Relaxed structures: Ga2B2P3Sb

In Ga2B2P3Sb, every P atom was replaced by N or As. Each began in the structure of Ga2B2P3Sb, and the atoms and the lattice relaxed within its symmetry.

Ga2B2P3Sb (R3m), relaxed in PBEsol (our DFT code):
{"group": "R3m", "cell": {"a": 3.646, "c": 36.14}, "sites": [["B", "3a", 0, 0, 0.4982], ["B", "3a", 0, 0, 0.761], ["Ga", "3a", 0, 0, 0.2436], ["Ga", "3a", 0, 0, 0.9996], ["P", "3a", 0, 0, 0.3082], ["P", "3a", 0, 0, 0.5524], ["P", "3a", 0, 0, 0.8147], ["Sb", "3a", 0, 0, 0.0724]]}

Ga2B2P3Sb (R3m), relaxed in LDA (VASP):
{"group": "R3m", "cell": {"a": 3.625, "c": 35.898}, "sites": [["B", "3a", 0, 0, 0.239], ["B", "3a", 0, 0, 0.5017], ["Ga", "3a", 0, 0, 0.0006], ["Ga", "3a", 0, 0, 0.7563], ["P", "3a", 0, 0, 0.1853], ["P", "3a", 0, 0, 0.4475], ["P", "3a", 0, 0, 0.6918], ["Sb", "3a", 0, 0, 0.9278]]}

Ga2B2P3Sb (R3m), relaxed in vdW-DF2 (VASP):
{"group": "R3m", "cell": {"a": 3.773, "c": 37.11}, "sites": [["B", "3a", 0, 0, 0.2384], ["B", "3a", 0, 0, 0.5011], ["Ga", "3a", 0, 0, 0.001], ["Ga", "3a", 0, 0, 0.7571], ["P", "3a", 0, 0, 0.1855], ["P", "3a", 0, 0, 0.4479], ["P", "3a", 0, 0, 0.692], ["Sb", "3a", 0, 0, 0.9272]]}

Ga2B2P3Sb (R3m), relaxed in HSEsol (our DFT code):
{"group": "R3m", "cell": {"a": 3.633, "c": 36.015}, "sites": [["B", "3a", 0, 0, 0.4982], ["B", "3a", 0, 0, 0.7608], ["Ga", "3a", 0, 0, 0.2437], ["Ga", "3a", 0, 0, 0.9997], ["P", "3a", 0, 0, 0.3083], ["P", "3a", 0, 0, 0.5524], ["P", "3a", 0, 0, 0.8146], ["Sb", "3a", 0, 0, 0.0724]]}

Ga2B2N3Sb (R3m), unstable to distortion according to a learned potential, relaxed in PBEsol (our DFT code):
{"group": "R3m", "cell": {"a": 3.181, "c": 31.857}, "sites": [["B", "3a", 0, 0, 0.226], ["B", "3a", 0, 0, 0.4953], ["Ga", "3a", 0, 0, 0.012], ["Ga", "3a", 0, 0, 0.7607], ["N", "3a", 0, 0, 0.1788], ["N", "3a", 0, 0, 0.4488], ["N", "3a", 0, 0, 0.7], ["Sb", "3a", 0, 0, 0.9285]]}

Ga2B2N3Sb (R3m), unstable to distortion according to a learned potential, relaxed in vdW-DF2 (VASP):
{"group": "R3m", "cell": {"a": 3.334, "c": 32.651}, "sites": [["B", "3a", 0, 0, 0.5055], ["B", "3a", 0, 0, 0.7743], ["Ga", "3a", 0, 0, 0.2388], ["Ga", "3a", 0, 0, 0.9877], ["N", "3a", 0, 0, 0.2997], ["N", "3a", 0, 0, 0.5502], ["N", "3a", 0, 0, 0.8203], ["Sb", "3a", 0, 0, 0.0735]]}

Ga2B2N3Sb (R3m), unstable to distortion according to a learned potential, relaxed in HSEsol (our DFT code):
{"group": "R3m", "cell": {"a": 3.172, "c": 31.421}, "sites": [["B", "3a", 0, 0, 0.227], ["B", "3a", 0, 0, 0.4955], ["Ga", "3a", 0, 0, 0.0116], ["Ga", "3a", 0, 0, 0.7608], ["N", "3a", 0, 0, 0.1789], ["N", "3a", 0, 0, 0.4484], ["N", "3a", 0, 0, 0.6997], ["Sb", "3a", 0, 0, 0.9281]]}

Ga2B2N3Sb (R3m), unstable to distortion according to a learned potential, relaxed in HSE06 (our DFT code):
{"group": "R3m", "cell": {"a": 3.202, "c": 31.535}, "sites": [["B", "3a", 0, 0, 0.2272], ["B", "3a", 0, 0, 0.4955], ["Ga", "3a", 0, 0, 0.0115], ["Ga", "3a", 0, 0, 0.761], ["N", "3a", 0, 0, 0.1791], ["N", "3a", 0, 0, 0.4485], ["N", "3a", 0, 0, 0.6997], ["Sb", "3a", 0, 0, 0.9276]]}

Ga2B2As3Sb (R3m), relaxed in LDA (VASP):
{"group": "R3m", "cell": {"a": 3.74, "c": 37.105}, "sites": [["As", "3a", 0, 0, 0.3094], ["As", "3a", 0, 0, 0.553], ["As", "3a", 0, 0, 0.8139], ["B", "3a", 0, 0, 0.4976], ["B", "3a", 0, 0, 0.7585], ["Ga", "3a", 0, 0, 0.0013], ["Ga", "3a", 0, 0, 0.2447], ["Sb", "3a", 0, 0, 0.0717]]}

Ga2B2As3Sb (R3m), relaxed in vdW-DF2 (VASP):
{"group": "R3m", "cell": {"a": 3.923, "c": 38.681}, "sites": [["As", "3a", 0, 0, 0.1863], ["As", "3a", 0, 0, 0.4475], ["As", "3a", 0, 0, 0.6905], ["B", "3a", 0, 0, 0.2411], ["B", "3a", 0, 0, 0.5021], ["Ga", "3a", 0, 0, 0.756], ["Ga", "3a", 0, 0, 0.9988], ["Sb", "3a", 0, 0, 0.9277]]}

Ga2B2As3Sb (R3m), relaxed in r2SCAN (our DFT code):
{"group": "R3m", "cell": {"a": 3.779, "c": 37.429}, "sites": [["As", "3a", 0, 0, 0.1862], ["As", "3a", 0, 0, 0.4468], ["As", "3a", 0, 0, 0.6906], ["B", "3a", 0, 0, 0.2415], ["B", "3a", 0, 0, 0.5021], ["Ga", "3a", 0, 0, 0.7554], ["Ga", "3a", 0, 0, 0.9989], ["Sb", "3a", 0, 0, 0.9283]]}

Ga2B2As3Sb (R3m), relaxed in HSEsol (our DFT code):
{"group": "R3m", "cell": {"a": 3.744, "c": 37.179}, "sites": [["As", "3a", 0, 0, 0.3094], ["As", "3a", 0, 0, 0.5529], ["As", "3a", 0, 0, 0.8138], ["B", "3a", 0, 0, 0.4976], ["B", "3a", 0, 0, 0.7585], ["Ga", "3a", 0, 0, 0.0014], ["Ga", "3a", 0, 0, 0.2446], ["Sb", "3a", 0, 0, 0.0718]]}

Ga2B2As3Sb (R3m), relaxed in HSE06 (our DFT code):
{"group": "R3m", "cell": {"a": 3.773, "c": 37.459}, "sites": [["As", "3a", 0, 0, 0.1863], ["As", "3a", 0, 0, 0.4472], ["As", "3a", 0, 0, 0.6906], ["B", "3a", 0, 0, 0.2414], ["B", "3a", 0, 0, 0.5024], ["Ga", "3a", 0, 0, 0.7555], ["Ga", "3a", 0, 0, 0.9986], ["Sb", "3a", 0, 0, 0.928]]}

Ga2B2As3Sb (R3m), held on the lattice of Ga2B2P3Sb, relaxed in PBEsol (our DFT code):
{"group": "R3m", "cell": {"a": 3.646, "c": 36.139}, "sites": [["As", "3a", 0, 0, 0.3094], ["As", "3a", 0, 0, 0.5527], ["As", "3a", 0, 0, 0.814], ["B", "3a", 0, 0, 0.497], ["B", "3a", 0, 0, 0.7582], ["Ga", "3a", 0, 0, 0.002], ["Ga", "3a", 0, 0, 0.245], ["Sb", "3a", 0, 0, 0.0718]]}

Ga2B2As3Sb (R3m), held on the lattice of Ga2B2P3Sb, relaxed in vdW-DF2 (VASP):
{"group": "R3m", "cell": {"a": 3.773, "c": 37.113}, "sites": [["As", "3a", 0, 0, 0.1862], ["As", "3a", 0, 0, 0.4473], ["As", "3a", 0, 0, 0.6905], ["B", "3a", 0, 0, 0.2416], ["B", "3a", 0, 0, 0.5027], ["Ga", "3a", 0, 0, 0.7554], ["Ga", "3a", 0, 0, 0.9983], ["Sb", "3a", 0, 0, 0.928]]}

Ga2B2As3Sb (R3m), held on the lattice of Ga2B2P3Sb, relaxed in r2SCAN (our DFT code):
{"group": "R3m", "cell": {"a": 3.664, "c": 36.229}, "sites": [["As", "3a", 0, 0, 0.1861], ["As", "3a", 0, 0, 0.4469], ["As", "3a", 0, 0, 0.6906], ["B", "3a", 0, 0, 0.2418], ["B", "3a", 0, 0, 0.5027], ["Ga", "3a", 0, 0, 0.7551], ["Ga", "3a", 0, 0, 0.9984], ["Sb", "3a", 0, 0, 0.9284]]}

Ga2B2As3Sb (R3m), held on the lattice of Ga2B2P3Sb, relaxed in HSEsol (our DFT code):
{"group": "R3m", "cell": {"a": 3.633, "c": 36.016}, "sites": [["As", "3a", 0, 0, 0.1861], ["As", "3a", 0, 0, 0.4472], ["As", "3a", 0, 0, 0.6906], ["B", "3a", 0, 0, 0.2418], ["B", "3a", 0, 0, 0.503], ["Ga", "3a", 0, 0, 0.755], ["Ga", "3a", 0, 0, 0.9981], ["Sb", "3a", 0, 0, 0.9282]]}

Ga2B2As3Sb (R3m), held on the lattice of Ga2B2P3Sb, relaxed in HSE06 (our DFT code):
{"group": "R3m", "cell": {"a": 3.658, "c": 36.247}, "sites": [["As", "3a", 0, 0, 0.3094], ["As", "3a", 0, 0, 0.5527], ["As", "3a", 0, 0, 0.8139], ["B", "3a", 0, 0, 0.497], ["B", "3a", 0, 0, 0.7583], ["Ga", "3a", 0, 0, 0.0019], ["Ga", "3a", 0, 0, 0.2449], ["Sb", "3a", 0, 0, 0.0719]]}
